Hexagonal Ba2AgAuAs2 from first principles

This crystal was modelled from Ba2AgAuBi2 (P-6m2; itself made from BaAgBi by substitution) by replacing Bi by As.

Structure relaxed by LDA in the program VASP. Relaxed separately: the machine-learned potential MACE-MPA-0.

Computing times, on virtual CPUs of a shared server
Method | k-points | One run
LDA (VASP) | 9×9×4 | 2.7 min on 1 CPU
MACE-MPA-0 | n/a | under 1 s on 1 CPU
One run is the wall time to compute the 6-atom cell from scratch, at fixed geometry with those k-points, plus any analysis of its bands, orbitals and charges, which differs between methods.

The density of states is a broadened average over interpolated bands, and can be 20% or more from the value at the Fermi level itself. The orbitals' densities at the program's own Fermi level add up to more than the LDA density of states. Two such values in three are over 10% too low, and some by half.

Method | Formation energy (eV/atom) | Volume per atom (Å³) | Bulk modulus (GPa) | Density of states at E_F (states/eV per atom)
LDA | −0.902 | 25.83 | n/a | 0.05
MACE-MPA-0 | −0.864 | 28.21 | 48 | n/a

It has no band gap in LDA.

At 0 K, MACE-MPA-0 finds no imaginary vibration in a supercell of 24 atoms.

The crystal is hexagonal (P-6m2). Its primitive cell in fractional coordinates:
a, b, c = 4.5, 4.5, 8.835 Å; α, β, γ = 90°, 90°, 120°
Ag 0.6667 0.3333 0
Ba 0 0 0.7496
Ba 0 0 0.2504
Au 0.3333 0.6667 0.5
As 0.3333 0.6667 0
As 0.6667 0.3333 0.5